Relaxed structures from a DFT study of N on Te's site in GeTe (R3m)

They can include metastable forms and reference structures, such as a clean host or a free molecule. Learned potentials proposed many of the starting structures, and made any amorphous part.

A periodic cell (Ge25NTe24, charge -1), relaxed in r2SCAN+rVV10:
50
Lattice="0 0 -10.8076 10.4285 6.0209 -3.6025 0 -12.0418 -3.6025" pbc="T T T"
Ge 8.879 -5.096 -14.381
Ge 10.413 -1.185 -14.369
Te 0.01 -9.622 -12.984
Te 2.093 -6.021 -12.972
Te 4.157 -2.39 -12.981
Te 8.336 4.813 -12.972
Te 4.135 -9.651 -12.9
Te 6.286 -6.036 -12.894
Te 8.386 -2.414 -12.919
Te 6.27 1.216 -12.932
Ge 8.29 -7.254 -10.864
Ge 4.179 -7.186 -10.9
Ge 2.058 -3.654 -10.868
Ge 10.402 -3.549 -10.872
Ge 4.163 0.044 -10.888
Ge 8.294 -0.019 -10.884
Ge 6.276 -3.661 -10.84
Ge 6.212 3.587 -10.755
Te 2.097 -1.206 -9.38
Te 6.258 -1.197 -9.369
Te 2.071 -8.453 -9.311
Te 0.019 -4.776 -9.324
Te 4.175 -4.804 -9.328
Te 8.328 -4.806 -9.308
Te 8.346 2.447 -9.291
Ge 2.098 -6.066 -7.291
Ge 6.258 -5.994 -7.272
Ge 8.296 -2.412 -7.266
Ge 6.298 1.195 -7.303
Ge 4.12 -9.661 -7.24
Ge 4.181 -2.43 -7.163
Ge 0.03 -1.822 -7.176
Ge 1.643 0.945 -7.187
Ge 10.397 1.244 -7.237
N 0.034 0.018 -6.568
Te 0.008 -7.245 -5.773
Te 6.289 3.631 -5.772
Te 2.099 -10.828 -5.721
Te 4.188 -7.216 -5.726
Te 2.1 -3.568 -5.712
Te 6.301 -3.612 -5.72
Te 4.146 0 -5.708
Te 8.354 0.003 -5.727
Ge 2.119 -8.455 -3.683
Ge 4.135 -4.851 -3.678
Ge 2.131 -1.254 -3.668
Ge 6.226 -1.172 -3.686
Ge 8.364 2.397 -3.671
Ge 10.414 6.011 -3.674
Te 0.002 -2.425 -2.106

A periodic cell (Ge25NTe24, charge +1), relaxed in r2SCAN+rVV10:
50
Lattice="0 0 -10.8076 10.4285 6.0209 -3.6025 0 -12.0418 -3.6025" pbc="T T T"
Te 8.355 -7.211 -16.587
Ge 8.148 -4.737 -14.556
Ge 6.242 -8.39 -14.412
Ge 10.375 -1.246 -14.396
Te 0.045 -9.624 -12.972
Te 4.113 -2.344 -12.957
Te 10.426 1.169 -12.978
Te 4.22 -9.581 -12.943
Te 2.065 -6.002 -12.887
Te 6.251 -5.951 -12.945
Te 8.309 -2.396 -12.915
Te 6.251 1.22 -12.853
Ge 4.419 0.193 -11.022
Ge 2.032 -3.871 -10.927
Ge 4.043 -7.233 -10.778
Ge 8.274 -7.231 -10.801
Ge 6.236 -3.634 -10.802
Ge 10.364 -3.563 -10.784
Ge 8.295 0.028 -10.789
Te 6.266 -8.396 -9.31
Te 4.167 -4.797 -9.281
Te 8.301 -4.779 -9.251
Te 6.278 -1.175 -9.338
Te 2.058 -8.425 -9.239
Te 8.297 2.43 -9.171
Te 2.015 -1.152 -9.141
N 0.923 -0.562 -7.419
Ge 2.092 -6.084 -7.266
Ge 6.249 -6.056 -7.252
Ge 10.356 -5.978 -7.282
Ge 0.054 -2.258 -7.276
Ge 2.011 1.056 -7.333
Ge 6.319 1.224 -7.285
Ge 4.099 -9.638 -7.204
Ge 4.082 -2.405 -7.197
Ge 8.349 -2.405 -7.208
Ge 10.323 1.245 -7.183
Te 2.083 -10.808 -5.664
Te 0.007 -7.238 -5.71
Te 4.193 -7.212 -5.686
Te 2.114 -3.62 -5.707
Te 4.163 0.001 -5.678
Te 8.334 0.003 -5.669
Te 6.333 -3.634 -5.617
Te 10.399 3.621 -5.647
Ge 8.465 2.501 -3.776
Ge 2.091 -8.509 -3.702
Ge 2.164 -1.197 -3.721
Ge 6.199 -1.17 -3.655
Ge 4.079 -4.823 -3.634

A periodic cell (Ge25NTe24, charge -1), relaxed in r2SCAN+rVV10:
50
Lattice="0 0 -10.8076 10.4285 6.0209 -3.6025 0 -12.0418 -3.6025" pbc="T T T"
Ge 8.187 -4.872 -14.666
Te 0.049 -9.644 -12.759
Te 6.342 -6.038 -12.765
Te 2.1 -6.05 -12.708
Te 8.355 -2.466 -12.719
Te 4.156 -2.439 -12.721
Te 6.265 1.179 -12.732
Te 8.365 4.789 -12.727
Ge 6.267 -3.609 -11.29
Ge 0.056 -7.301 -11.224
Ge 10.28 -4.336 -11.195
Ge 2.144 -3.627 -11.197
Ge 8.349 0.018 -11.172
Ge 6.321 3.615 -11.239
Ge 4.082 -0.102 -11.104
Ge 10.336 3.45 -11.076
Ge 3.99 -7.327 -11.002
Te 2.124 -8.442 -9.165
Te 2.133 -1.219 -9.158
Te 8.408 2.427 -9.162
Te 8.336 -4.857 -9.053
Te 0.012 -4.822 -9.064
Te 4.194 -4.842 -9.066
Te 6.277 -1.237 -9.106
Te 4.164 2.36 -9.047
N 10.27 5.898 -8.254
Ge 2.155 -5.987 -7.558
Ge 4.162 -2.375 -7.62
Ge 8.392 -2.404 -7.591
Ge 2.139 1.198 -7.624
Ge 8.668 4.971 -7.648
Ge 6.186 -6.14 -7.476
Ge 6.114 1.045 -7.404
Te 4.216 -0.023 -5.564
Te 0.004 -7.283 -5.511
Te 4.188 -7.268 -5.528
Te 6.294 -3.66 -5.455
Te 2.083 -3.634 -5.513
Te 8.366 -0.029 -5.459
Te 6.305 3.6 -5.512
Te 10.424 3.569 -5.448
Ge 0.041 -4.864 -4.082
Ge 4.242 2.412 -4.073
Ge 4.22 -4.875 -3.971
Ge 6.347 -1.214 -3.956
Ge 1.411 -1.013 -3.99
Ge 1.983 -8.512 -3.889
Ge 8.238 2.357 -3.875
Te 2.112 1.182 -1.891
Ge 0.018 -0.025 -0.375

A periodic cell (Ge50NTe49, charge -1), relaxed in r2SCAN+rVV10:
100
Lattice="10.4285 -6.0209 -7.205 0 12.0418 -7.205 10.4285 6.0209 7.205" pbc="T T T"
Ge 10.431 4.092 -10.777
Ge 8.86 6.861 -10.82
Ge 12.006 6.862 -10.818
N 10.431 5.938 -10.161
Te 10.426 -1.104 -9.358
Te 4.191 9.684 -9.369
Te 16.66 9.682 -9.37
Te 8.373 2.566 -9.337
Te 12.476 2.565 -9.335
Te 6.321 6.07 -9.347
Te 14.528 6.068 -9.347
Te 8.379 9.646 -9.338
Te 12.468 9.646 -9.337
Ge 8.327 11.899 -7.318
Ge 12.538 11.899 -7.316
Ge 10.434 1.162 -7.229
Ge 8.372 4.803 -7.226
Ge 12.488 4.806 -7.235
Ge 6.261 8.364 -7.222
Ge 14.604 8.362 -7.221
Ge 10.433 8.363 -7.148
Te 10.428 -3.546 -5.775
Te 8.345 0.057 -5.759
Te 12.508 0.058 -5.758
Te 6.324 3.711 -5.778
Te 14.526 3.711 -5.779
Te 4.164 7.295 -5.754
Te 16.69 7.294 -5.753
Te 10.425 10.81 -5.826
Te 2.091 10.878 -5.818
Te 6.257 10.887 -5.766
Te 14.598 10.887 -5.765
Te 18.764 10.876 -5.817
Te 10.424 3.674 -5.713
Te 8.309 7.305 -5.677
Te 12.542 7.305 -5.675
Ge 6.317 -1.287 -3.603
Ge 14.547 -1.29 -3.601
Ge 10.43 -1.247 -3.576
Ge 4.161 2.36 -3.639
Ge 8.353 2.367 -3.629
Ge 12.514 2.368 -3.627
Ge 16.706 2.362 -3.638
Ge 2.078 6.035 -3.605
Ge 6.279 5.978 -3.613
Ge 10.433 5.974 -3.605
Ge 14.589 5.975 -3.612
Ge 18.79 6.034 -3.608
Ge 4.162 9.607 -3.561
Ge 8.345 9.569 -3.6
Ge 12.522 9.571 -3.603
Ge 16.702 9.61 -3.566
Ge 6.198 13.161 -3.599
Ge 10.435 13.212 -3.597
Ge 14.664 13.165 -3.599
Te 2.085 1.262 -2.184
Te 6.248 1.273 -2.154
Te 14.604 1.273 -2.153
Te 18.769 1.262 -2.185
Te 10.427 15.708 -2.203
Te 10.427 1.283 -2.136
Te 4.152 4.891 -2.143
Te 8.334 4.883 -2.132
Te 12.518 4.883 -2.132
Te 16.702 4.892 -2.144
Te 6.26 8.495 -2.122
Te 10.427 8.485 -2.136
Te 14.594 8.496 -2.126
Te 8.327 12.1 -2.14
Te 12.525 12.099 -2.139
Ge 18.738 3.548 -0.053
Ge 2.133 3.55 -0.054
Ge 4.117 7.199 -0.059
Ge 16.749 7.198 -0.059
Ge 6.203 10.84 -0.069
Ge 14.661 10.841 -0.071
Ge 8.347 14.362 -0.056
Ge 12.519 14.362 -0.054
Ge 4.206 -0.033 -0.047
Ge 16.663 -0.037 -0.046
Ge 10.432 3.541 0.004
Ge 14.622 3.55 -0.011
Ge 6.247 3.554 -0.012
Ge 8.328 7.207 0.008
Ge 12.54 7.207 0.008
Ge 10.431 10.84 0.009
Te 10.426 13.325 1.438
Te 8.334 2.436 1.452
Te 12.52 2.436 1.452
Te 16.711 2.446 1.47
Te 4.147 2.451 1.469
Te 6.221 6.103 1.45
Te 10.428 6.105 1.48
Te 14.632 6.101 1.451
Te 8.308 9.738 1.458
Te 12.545 9.74 1.456
Ge 8.316 4.726 3.512
Ge 12.55 4.728 3.514
Ge 10.434 8.401 3.545
Ge 10.435 5.973 7.139

A periodic cell (Ge50NTe49, charge -1), relaxed in r2SCAN+rVV10:
100
Lattice="10.4285 -6.0209 -7.205 0 12.0418 -7.205 10.4285 6.0209 7.205" pbc="T T T"
Ge 10.432 4.117 -10.8
Ge 8.86 6.886 -10.795
Ge 12.006 6.888 -10.796
N 10.433 5.961 -10.156
Te 10.429 -1.165 -9.367
Te 4.194 9.631 -9.371
Te 16.665 9.63 -9.37
Te 8.374 2.496 -9.345
Te 12.488 2.496 -9.344
Te 6.331 6.013 -9.344
Te 14.526 6.012 -9.343
Te 8.387 9.593 -9.338
Te 12.47 9.592 -9.339
Ge 6.318 1.226 -7.265
Ge 14.54 1.224 -7.264
Ge 4.225 4.869 -7.275
Ge 16.637 4.869 -7.275
Ge 8.331 11.955 -7.297
Ge 12.527 11.958 -7.296
Ge 10.429 1.213 -7.219
Ge 8.354 4.827 -7.212
Ge 12.505 4.825 -7.21
Ge 6.266 8.429 -7.218
Ge 10.43 8.411 -7.209
Ge 14.591 8.429 -7.217
Te 10.431 -3.596 -5.79
Te 8.345 0.004 -5.762
Te 12.513 0.004 -5.76
Te 6.316 3.655 -5.79
Te 14.547 3.653 -5.791
Te 4.173 7.235 -5.763
Te 16.688 7.235 -5.764
Te 2.098 10.839 -5.81
Te 6.256 10.845 -5.77
Te 10.429 10.777 -5.804
Te 14.604 10.846 -5.769
Te 18.762 10.84 -5.809
Te 10.43 3.602 -5.719
Te 8.325 7.245 -5.709
Te 12.533 7.244 -5.708
Ge 6.316 -1.228 -3.594
Ge 10.428 -1.206 -3.556
Ge 14.541 -1.228 -3.592
Ge 4.152 2.407 -3.621
Ge 8.351 2.431 -3.615
Ge 12.508 2.431 -3.615
Ge 16.71 2.408 -3.622
Ge 6.268 6.028 -3.611
Ge 10.428 6.021 -3.608
Ge 14.591 6.026 -3.612
Ge 2.08 6.093 -3.596
Ge 18.777 6.094 -3.596
Ge 4.164 9.648 -3.568
Ge 8.342 9.622 -3.615
Ge 12.516 9.623 -3.616
Ge 16.696 9.648 -3.568
Ge 6.199 13.229 -3.598
Ge 14.659 13.229 -3.599
Ge 10.429 13.264 -3.622
Te 2.082 1.211 -2.183
Te 6.258 1.21 -2.152
Te 14.602 1.211 -2.152
Te 18.78 1.21 -2.184
Te 4.159 4.83 -2.151
Te 10.43 8.435 -2.151
Te 8.337 12.053 -2.155
Te 12.523 12.053 -2.154
Te 10.429 15.661 -2.188
Te 10.429 1.231 -2.138
Te 8.344 4.83 -2.143
Te 12.515 4.828 -2.144
Te 16.699 4.83 -2.15
Te 6.266 8.431 -2.144
Te 14.594 8.431 -2.144
Ge 4.197 0.037 -0.036
Ge 16.664 0.038 -0.037
Ge 2.121 3.623 -0.031
Ge 6.247 3.606 0.006
Ge 10.429 3.602 0.017
Ge 14.61 3.606 0.007
Ge 18.739 3.62 -0.03
Ge 8.321 7.254 0.015
Ge 12.537 7.253 0.013
Ge 10.43 10.873 -0.002
Ge 8.346 14.412 -0.045
Ge 12.512 14.411 -0.045
Te 8.338 2.385 1.444
Te 12.52 2.384 1.446
Te 6.224 6.045 1.445
Te 14.635 6.045 1.445
Te 8.319 9.68 1.446
Te 12.541 9.678 1.447
Te 10.429 13.282 1.446
Te 4.16 2.41 1.461
Te 16.699 2.41 1.461
Te 10.429 6.042 1.465
Ge 8.316 4.797 3.535
Ge 12.542 4.798 3.535
Ge 10.431 8.467 3.546
Ge 10.43 6.034 7.143

A periodic cell (Ge25NTe24, charge -1), relaxed in r2SCAN+rVV10:
50
Lattice="0 0 -10.8076 10.4285 6.0209 -3.6025 0 -12.0418 -3.6025" pbc="T T T"
Te 10.425 -3.621 -16.578
Ge 8.708 -5.265 -14.081
Te 2.1 -6.028 -12.971
Te 4.179 -2.403 -12.97
Te 6.29 1.191 -12.969
Te 6.208 -6.069 -12.935
Te 8.4 -2.454 -12.9
Te 8.339 4.794 -12.9
Ge 2.085 -3.64 -10.912
Ge 8.349 -0.079 -10.93
Ge 6.379 3.662 -10.941
Ge 0.011 -7.211 -10.811
Ge 4.231 -7.226 -10.807
Ge 6.327 -3.636 -10.836
Ge 4.124 -0.038 -10.839
Ge 10.25 4.104 -10.477
Te 2.114 -8.445 -9.357
Te 8.384 -4.833 -9.376
Te 2.097 -1.235 -9.373
Te 6.276 -1.227 -9.366
N 9.782 5.615 -9.39
Te 0.031 -4.81 -9.34
Te 4.184 -4.817 -9.324
Te 8.296 2.354 -9.33
Te 4.109 2.353 -9.241
Ge 8.713 5.003 -7.82
Ge 2.3 1.304 -7.414
Ge 2.134 -5.953 -7.276
Ge 8.339 -2.431 -7.312
Ge 0.029 -9.617 -7.192
Ge 6.278 -6.027 -7.235
Ge 4.209 -2.435 -7.21
Ge 6.307 1.223 -7.209
Te 0.028 -7.253 -5.765
Te 4.194 -7.22 -5.766
Te 4.189 0.002 -5.757
Te 2.094 -3.571 -5.69
Te 6.298 -3.62 -5.738
Te 8.364 -0.021 -5.722
Te 6.3 3.613 -5.704
Ge 4.362 2.496 -3.818
Ge 4.131 -4.812 -3.723
Ge 6.356 -1.229 -3.671
Ge 2.049 -8.486 -3.636
Ge 0.04 -4.78 -3.631
Ge 2.135 -1.222 -3.594
Ge 8.366 2.394 -3.631
Te 0.026 -2.398 -2.174
Te 2.124 1.203 -2.072
Ge 0.162 0.072 -0.149

A periodic cell (Ge25NTe24, charge -1), relaxed in r2SCAN+rVV10:
50
Lattice="0 0 -10.8076 10.4285 6.0209 -3.6025 0 -12.0418 -3.6025" pbc="T T T"
Te 10.419 -3.564 -16.553
Te 8.345 -7.206 -16.528
Ge 10.383 -1.289 -14.494
Ge 6.182 -8.468 -14.446
Ge 8.92 -4.901 -14.25
Te 4.163 -9.617 -12.919
Te 2.09 -6.006 -12.932
Te 4.152 -2.394 -12.945
Te 8.347 -2.329 -12.933
Te 6.257 1.223 -12.887
Te 6.282 -6.018 -12.835
Ge 4.293 -7.172 -11.013
Ge 10.41 3.403 -10.953
Ge 4.085 0.003 -10.945
Ge 6.227 -3.728 -10.759
Ge 2.052 -3.6 -10.81
Ge 8.304 -0.075 -10.789
Ge 1.636 -10.904 -10.691
N 0.068 -11.298 -9.632
Te 2.084 -8.37 -9.293
Te 4.167 -4.812 -9.284
Te 8.31 -4.826 -9.257
Te 2.074 -1.163 -9.336
Te 6.228 -1.187 -9.297
Te 10.41 -1.231 -9.291
Te 8.374 2.437 -9.334
Te 0.013 -4.737 -9.233
Ge 0.083 -10.05 -8.085
Ge 6.356 -6.002 -7.385
Ge 10.377 1.052 -7.374
Ge 8.247 -2.447 -7.263
Ge 6.159 1.083 -7.251
Ge 2.017 -6.133 -7.173
Ge 4.167 -2.469 -7.196
Ge 8.319 4.767 -7.171
Te 2.084 -10.834 -5.721
Te 4.18 -7.225 -5.676
Te 2.085 -3.614 -5.687
Te 6.25 -3.597 -5.689
Te 4.118 0.017 -5.69
Te 8.328 0.007 -5.727
Te 6.287 3.629 -5.729
Ge 6.15 -1.209 -3.752
Ge 2.131 -8.431 -3.721
Ge 10.388 5.912 -3.689
Ge 4.165 -4.925 -3.634
Ge 2.051 -1.299 -3.575
Ge 4.122 2.348 -3.573
Ge 8.311 2.416 -3.633
Te 0.002 -2.441 -2.031

A periodic cell (Ge25NTe24, charge -1), relaxed in r2SCAN+rVV10:
50
Lattice="0 0 -10.8076 10.4285 6.0209 -3.6025 0 -12.0418 -3.6025" pbc="T T T"
Te 8.319 -7.21 -16.576
Te 10.416 -3.567 -16.583
Ge 9.201 -5.273 -13.601
Te 2.134 -5.967 -12.957
Te 6.415 -5.976 -12.979
Te 8.472 -2.452 -12.961
Te 4.201 -2.367 -12.96
Te 4.157 -9.595 -12.937
Te 6.269 1.222 -12.941
N 9.973 -5.782 -11.888
Ge 0.014 -7.33 -10.965
Ge 2.092 -3.616 -10.955
Ge 6.118 -3.569 -10.995
Ge 4.17 -0.037 -10.976
Ge 6.422 3.674 -11.04
Ge 4.154 -7.24 -10.86
Ge 8.492 -6.952 -10.931
Ge 10.213 -3.948 -10.863
Ge 8.333 -0.001 -10.879
Te 2.092 -8.456 -9.396
Te 4.158 -4.753 -9.392
Te 2.105 -1.151 -9.408
Te 6.261 -1.143 -9.364
Te 8.439 2.497 -9.412
Te 6.22 -8.393 -9.261
Te 0.031 -4.77 -9.339
Te 10.42 -1.143 -9.3
Te 8.202 -4.759 -9.152
Ge 2.355 1.293 -7.576
Ge 0.039 -2.626 -7.479
Ge 4.222 -9.598 -7.341
Ge 2.027 -6.066 -7.251
Ge 6.196 -6.101 -7.297
Ge 4.207 -2.431 -7.302
Ge 8.305 -2.38 -7.277
Ge 6.25 1.208 -7.261
Te 2.113 -3.591 -5.8
Te 4.223 0.041 -5.795
Te 8.379 0.064 -5.761
Te 10.422 3.696 -5.765
Te 2.06 -10.81 -5.744
Te 4.153 -7.223 -5.679
Te 6.25 -3.58 -5.736
Ge 1.242 -0.74 -4.168
Ge 1.993 -8.438 -3.764
Ge 0.007 -4.87 -3.731
Ge 4.234 -4.805 -3.688
Ge 6.274 -1.366 -3.67
Ge 8.283 2.465 -3.73
Ge 0.028 0.009 -0.186

A periodic cell (Ge25NTe24, charge -1), relaxed in HSE06:
50
Lattice="0 0 -10.8076 10.4285 6.0209 -3.6025 0 -12.0418 -3.6025" pbc="T T T"
Ge 8.887 -5.098 -14.392
Ge 10.415 -1.187 -14.357
Ge 6.213 -8.452 -14.341
Te 0.004 -9.617 -13
Te 2.098 -6.021 -12.978
Te 4.166 -2.394 -12.971
Te 8.334 4.812 -12.987
Te 6.276 -6.029 -12.904
Te 8.373 -2.407 -12.923
Te 6.272 1.21 -12.938
Ge 4.19 -7.191 -10.897
Ge 2.058 -3.653 -10.86
Ge 10.41 -3.513 -10.851
Ge 4.167 0.041 -10.881
Ge 8.303 -0.024 -10.881
Ge 6.266 -3.66 -10.829
Te 6.278 -8.414 -9.367
Te 2.101 -1.201 -9.396
Te 6.262 -1.19 -9.375
Te 2.087 -8.446 -9.325
Te 0.023 -4.779 -9.334
Te 4.17 -4.816 -9.334
Te 8.331 -4.802 -9.32
Te 4.135 2.385 -9.303
Te 8.342 2.431 -9.304
Ge 2.084 -6.074 -7.282
Ge 6.253 -5.991 -7.26
Ge 8.293 -2.41 -7.258
Ge 6.3 1.204 -7.292
Ge 4.121 -9.661 -7.229
Ge 4.181 -2.428 -7.151
Ge 0.031 -1.813 -7.188
Ge 1.637 0.943 -7.198
Ge 10.391 1.239 -7.227
Ge 8.262 4.769 -7.245
N 0.039 0.02 -6.578
Te 0.005 -7.235 -5.767
Te 4.182 -7.211 -5.733
Te 2.101 -3.584 -5.721
Te 6.303 -3.61 -5.732
Te 4.156 0.013 -5.724
Te 8.346 -0.002 -5.732
Ge 2.119 -8.456 -3.675
Ge 4.136 -4.838 -3.671
Ge 6.211 -1.179 -3.68
Ge 8.366 2.389 -3.66
Ge 10.412 6.011 -3.665
Ge 2.163 -1.272 -3.649
Te 0.005 -2.423 -2.116
Te 2.103 1.214 -2.127

A periodic cell (Ge25NTe24, net moment 1 μB), relaxed in HSE06:
50
Lattice="0 0 -10.8076 10.4285 6.0209 -3.6025 0 -12.0418 -3.6025" pbc="T T T"
Ge 8.873 -5.101 -14.367
Ge 10.395 -1.183 -14.362
Te 0.009 -9.627 -13.004
Te 2.105 -6.026 -12.977
Te 4.166 -2.399 -12.985
Te 8.338 4.814 -12.977
Te 6.286 -6.037 -12.887
Te 8.377 -2.392 -12.909
Te 6.266 1.229 -12.947
Ge 4.201 -7.184 -10.903
Ge 2.058 -3.66 -10.865
Ge 10.397 -3.534 -10.855
Ge 4.157 0.041 -10.88
Ge 8.295 -0.021 -10.877
Ge 6.277 -3.655 -10.831
Ge 6.232 3.599 -10.755
Te 6.297 -8.405 -9.373
Te 2.094 -1.198 -9.402
Te 6.261 -1.183 -9.373
Te 2.07 -8.441 -9.332
Te 0.028 -4.785 -9.335
Te 4.182 -4.818 -9.338
Te 8.328 -4.791 -9.314
Te 4.145 2.394 -9.319
Te 8.344 2.446 -9.286
Ge 2.09 -6.072 -7.282
Ge 6.254 -5.998 -7.263
Ge 8.288 -2.408 -7.262
Ge 6.309 1.21 -7.301
Ge 4.114 -9.665 -7.237
Ge 4.173 -2.447 -7.157
Ge 0.021 -1.822 -7.164
Ge 1.622 0.932 -7.173
Ge 10.401 1.245 -7.228
Ge 8.293 4.787 -7.249
N 0.027 0.01 -6.564
Te 0.004 -7.232 -5.779
Te 4.194 -7.227 -5.742
Te 2.115 -3.588 -5.706
Te 6.298 -3.602 -5.732
Te 4.154 -0.006 -5.729
Te 8.347 0.011 -5.737
Ge 2.112 -8.462 -3.673
Ge 4.133 -4.847 -3.668
Ge 2.137 -1.27 -3.651
Ge 6.216 -1.175 -3.677
Ge 8.361 2.396 -3.662
Ge 10.399 6.005 -3.665
Te 0.015 -2.432 -2.11
Te 2.104 1.215 -2.138

A periodic cell (Ge25NTe24, charge +1), relaxed in HSE06:
50
Lattice="0 0 -10.8076 10.4285 6.0209 -3.6025 0 -12.0418 -3.6025" pbc="T T T"
Ge 8.105 -4.707 -14.558
Ge 6.25 -8.384 -14.395
Ge 10.377 -1.255 -14.391
Te 0.046 -9.625 -12.986
Te 4.225 -9.575 -12.95
Te 4.122 -2.348 -12.952
Te 10.423 1.151 -12.993
Te 8.365 4.825 -13
Te 2.061 -6.007 -12.893
Te 6.231 -5.939 -12.948
Te 8.287 -2.389 -12.923
Te 6.241 1.225 -12.863
Ge 4.444 0.207 -11.008
Ge 2.035 -3.904 -10.926
Ge 4.057 -7.227 -10.765
Ge 8.248 -7.244 -10.777
Ge 6.234 -3.621 -10.795
Ge 10.364 -3.53 -10.76
Ge 8.295 0.033 -10.772
Te 6.256 -8.405 -9.309
Te 4.168 -4.804 -9.293
Te 8.29 -4.776 -9.272
Te 6.278 -1.169 -9.338
Te 2.068 -8.414 -9.244
Te 1.995 -1.149 -9.153
Te 8.286 2.418 -9.183
N 0.95 -0.576 -7.413
Ge 2.096 -6.099 -7.274
Ge 10.347 -5.972 -7.284
Ge 0.093 -2.259 -7.294
Ge 2.021 1.017 -7.338
Ge 6.337 1.228 -7.281
Ge 4.091 -9.629 -7.185
Ge 6.256 -6.062 -7.239
Ge 4.077 -2.4 -7.184
Ge 8.357 -2.41 -7.2
Ge 10.318 1.249 -7.164
Te 2.076 -10.803 -5.683
Te 0.007 -7.225 -5.717
Te 4.194 -7.207 -5.698
Te 2.12 -3.637 -5.715
Te 4.17 -0.003 -5.685
Te 8.333 -0.005 -5.678
Te 10.39 3.621 -5.661
Te 6.322 -3.632 -5.633
Ge 8.483 2.504 -3.771
Ge 2.093 -8.519 -3.7
Ge 2.195 -1.204 -3.694
Ge 4.067 -4.803 -3.627
Ge 6.184 -1.164 -3.636

A periodic cell (Ge25NTe24, charge -1), relaxed in DD-RSH-CAM:
50
Lattice="0 0 -10.8076 10.4285 6.0209 -3.6025 0 -12.0418 -3.6025" pbc="T T T"
Ge 6.209 -8.455 -14.357
Ge 8.89 -5.097 -14.395
Ge 10.413 -1.186 -14.37
Te 0.006 -9.614 -12.983
Te 2.097 -6.023 -12.966
Te 4.166 -2.395 -12.957
Te 8.331 4.81 -12.969
Te 6.28 -6.022 -12.893
Te 8.365 -2.415 -12.914
Te 6.272 1.212 -12.924
Ge 4.194 -7.189 -10.916
Ge 2.059 -3.653 -10.875
Ge 10.411 -3.513 -10.868
Ge 4.167 0.042 -10.897
Ge 8.305 -0.027 -10.897
Ge 6.266 -3.66 -10.84
Te 6.276 -8.416 -9.352
Te 2.105 -1.202 -9.379
Te 6.26 -1.19 -9.363
Te 2.092 -8.452 -9.317
Te 0.024 -4.777 -9.321
Te 4.168 -4.815 -9.317
Te 8.335 -4.804 -9.306
Te 4.132 2.383 -9.288
Te 8.351 2.431 -9.292
Ge 2.083 -6.077 -7.301
Ge 6.257 -5.991 -7.277
Ge 8.294 -2.41 -7.273
Ge 6.303 1.206 -7.311
Ge 8.261 4.769 -7.254
Ge 4.12 -9.661 -7.241
Ge 4.181 -2.431 -7.164
Ge 0.033 -1.81 -7.191
Ge 1.637 0.943 -7.201
Ge 10.391 1.238 -7.238
N 0.04 0.021 -6.568
Te 0.005 -7.234 -5.752
Te 4.184 -7.211 -5.719
Te 2.09 -3.588 -5.711
Te 6.304 -3.61 -5.719
Te 4.153 0.021 -5.715
Te 8.346 -0.004 -5.716
Ge 2.12 -8.457 -3.692
Ge 4.134 -4.835 -3.688
Ge 2.163 -1.27 -3.666
Ge 6.207 -1.179 -3.698
Ge 8.367 2.393 -3.676
Ge 10.412 6.011 -3.674
Te 0.006 -2.418 -2.101
Te 2.098 1.21 -2.113

A periodic cell (Ge25NTe24, net moment 1 μB), relaxed in DD-RSH-CAM:
50
Lattice="0 0 -10.8076 10.4285 6.0209 -3.6025 0 -12.0418 -3.6025" pbc="T T T"
Ge 8.877 -5.101 -14.368
Ge 10.394 -1.184 -14.374
Te 0.011 -9.624 -12.987
Te 2.103 -6.029 -12.965
Te 4.168 -2.399 -12.972
Te 8.334 4.812 -12.959
Te 6.289 -6.029 -12.875
Te 8.369 -2.401 -12.9
Te 6.267 1.23 -12.933
Ge 4.204 -7.183 -10.922
Ge 2.059 -3.659 -10.879
Ge 10.4 -3.532 -10.87
Ge 4.158 0.043 -10.897
Ge 8.297 -0.025 -10.892
Ge 6.276 -3.656 -10.842
Ge 6.227 3.596 -10.772
Te 6.294 -8.407 -9.36
Te 2.098 -1.197 -9.386
Te 6.258 -1.183 -9.361
Te 2.076 -8.447 -9.322
Te 0.029 -4.785 -9.324
Te 4.18 -4.817 -9.322
Te 8.333 -4.792 -9.302
Te 4.141 2.392 -9.303
Te 8.351 2.445 -9.275
Ge 2.088 -6.075 -7.302
Ge 6.257 -5.998 -7.28
Ge 8.289 -2.408 -7.276
Ge 6.311 1.212 -7.32
Ge 8.291 4.786 -7.257
Ge 4.113 -9.665 -7.25
Ge 4.172 -2.448 -7.17
Ge 0.023 -1.819 -7.166
Ge 1.622 0.932 -7.175
Ge 10.4 1.243 -7.238
N 0.027 0.011 -6.553
Te 0.005 -7.231 -5.766
Te 4.196 -7.227 -5.728
Te 2.104 -3.591 -5.696
Te 6.298 -3.601 -5.721
Te 4.151 0.002 -5.72
Te 8.347 0.009 -5.72
Ge 2.114 -8.463 -3.691
Ge 4.131 -4.843 -3.684
Ge 2.14 -1.268 -3.667
Ge 6.213 -1.175 -3.696
Ge 8.363 2.398 -3.678
Ge 10.399 6.004 -3.673
Te 0.017 -2.426 -2.097
Te 2.098 1.212 -2.126
